Relaxed structures: Cr3Te2Se2

In Cr3Te2Se2, the spins of the Cr atoms were started parallel, alternating in sign from one plane of Cr to the next, or absent. Indices refer to the conventional cell of the ordered crystal (C2/m). The atoms, the lattice and the sizes of the moments relaxed in each state.

Cr3Te2Se2 (C2/m), spins ferromagnetic, relaxed in r2SCAN:
{"group": "C2/m", "cell": {"a": 13.773, "b": 3.882, "c": 6.668, "beta": 116.35}, "sites": [["Cr", "2a", 0, 0, 0], ["Cr", "4i", 0.2386, 0.5, 0.7719], ["Se", "4i", 0.1308, 0, 0.8162], ["Te", "4i", 0.1305, 0.5, 0.3016]]}

Cr3Te2Se2 (C2/m), spins ferromagnetic, relaxed in PBEsol:
{"group": "C2/m", "cell": {"a": 13.377, "b": 3.812, "c": 6.537, "beta": 117.49}, "sites": [["Cr", "2a", 0, 0, 0], ["Cr", "4i", 0.239, 0.5, 0.7756], ["Se", "4i", 0.1258, 0, 0.8053], ["Te", "4i", 0.1299, 0.5, 0.3014]]}

Cr3Te2Se2 (C2/m), spins alternating (010) planes, relaxed in r2SCAN:
{"group": "C2/m", "cell": {"a": 13.816, "b": 3.868, "c": 6.541, "beta": 116.33}, "sites": [["Cr", "2a", 0, 0, 0], ["Cr", "4i", 0.2384, 0.5, 0.7801], ["Se", "4i", 0.125, 0, 0.8055], ["Te", "4i", 0.1345, 0.5, 0.3001]]}

Cr3Te2Se2 (C2/m), spins alternating (010) planes, relaxed in PBEsol:
{"group": "C2/m", "cell": {"a": 13.444, "b": 3.713, "c": 6.241, "beta": 117.5}, "sites": [["Cr", "2a", 0, 0, 0], ["Cr", "4i", 0.2391, 0.5, 0.8029], ["Se", "4i", 0.1147, 0, 0.782], ["Te", "4i", 0.1387, 0.5, 0.3043]]}

Cr3Te2Se2 (C2/m), no spin, relaxed in r2SCAN:
{"group": "C2/m", "cell": {"a": 13.531, "b": 3.426, "c": 6.29, "beta": 117.1}, "sites": [["Cr", "2a", 0, 0, 0], ["Cr", "4i", 0.2401, 0.5, 0.6683], ["Se", "4i", 0.113, 0, 0.432], ["Te", "4i", 0.138, 0.5, 0.9633]]}

Cr3Te2Se2 (C2/m), no spin, relaxed in PBEsol:
{"group": "C2/m", "cell": {"a": 13.314, "b": 3.339, "c": 6.209, "beta": 116.73}, "sites": [["Cr", "2a", 0, 0, 0], ["Cr", "4i", 0.2413, 0.5, 0.6688], ["Se", "4i", 0.1085, 0, 0.4323], ["Te", "4i", 0.1388, 0.5, 0.9614]]}
